Crystal record: MgZrSb2 (P-3m1)

The starting structure is a calculated one from the Alexandria database (agm002099809).

Method
We optimised the atoms and lattice with plane-wave r2SCAN in our DFT code, keeping the symmetry. For comparison we relaxed it with PBEsol (our DFT code) and the machine-learned potential PET-OMat-S.

Computing times, on virtual CPUs of a shared AMD EPYC server
Method | k-points | One run
r2SCAN (our DFT code) | 11×11×5 | 43 s on 1 CPU
r2SCAN (VASP) | 11×11×5 | not given
PBEsol (our DFT code) | 11×11×5 | 28 s on 1 CPU
MS-B86bl (VASP) | 11×11×5 | not given
r2SCAN+SOC (our DFT code) | 11×11×5 | 60 s on 1 CPU
HSE06 (VASP) | 6×6×3 | not given
PET-OMat-S | n/a | under 1 s on 1 CPU
One run is the wall time to compute the 4-atom cell from scratch, at fixed geometry with those k-points, plus any analysis of its bands, orbitals and charges, which differs between methods.

The Fermi velocity is from interpolated bands, which at times puts it 10 to 20% too low. The density of states is a broadened average over interpolated bands, and can be 20% or more from the value at the Fermi level itself.

Structure
data_MgZrSb2
_symmetry_space_group_name_H-M 'P-3m1'
_symmetry_Int_Tables_number 164
_cell_length_a 4.134
_cell_length_b 4.134
_cell_length_c 6.925
_cell_angle_alpha 90
_cell_angle_beta 90
_cell_angle_gamma 120
loop_
_atom_site_label
_atom_site_fract_x
_atom_site_fract_y
_atom_site_fract_z
Mg1 0 0 0
Zr1 0 0 0.5
Sb1 0.3333 0.6667 0.2502

Stability
At 0 K, PBEsol finds no imaginary vibration at the zone centre.

Properties
Formation energy (eV/atom): r2SCAN gives −0.641, PBEsol gives −0.529, PET-OMat-S gives −0.478
Volume per atom (Å³): r2SCAN gives 25.62, PBEsol gives 24.76, PET-OMat-S gives 25.85
Bulk modulus (GPa): PBEsol gives 67, PET-OMat-S gives 60
Density of states at E_F (states/eV per atom): r2SCAN gives 0.29, PBEsol gives 0.34
Shear modulus (GPa): PBEsol gives 35, PET-OMat-S gives 25
Debye temperature from elasticity (K): PBEsol gives 273, PET-OMat-S gives 234
Highest phonon at Γ (cm⁻¹): PBEsol gives 245, PET-OMat-S gives 237
Mean Fermi velocity (10⁵ m/s): r2SCAN gives 5.6, PBEsol gives 5.7

It has no band gap in r2SCAN, and the states at the Fermi level are mainly Zr d and Sb p.